Relaxed structures: CeO2

In CeO2, every Ce atom was replaced by Ti, Zr, Sn or Hf. Each began in the structure of CeO2, and the atoms and the lattice relaxed within its symmetry.

ZrO2 (Fm-3m), held on the lattice of CeO2, relaxed in r2SCAN (VASP):
{"group": "Fm-3m", "cell": {"a": 5.435}, "sites": [["O", "8c", 0.25, 0.25, 0.25], ["Zr", "4a", 0, 0, 0]]}

ZrO2 (Fm-3m), held on the lattice of CeO2, relaxed in PBEsol (GPAW):
{"group": "Fm-3m", "cell": {"a": 5.405}, "sites": [["O", "8c", 0.25, 0.25, 0.25], ["Zr", "4a", 0, 0, 0]]}
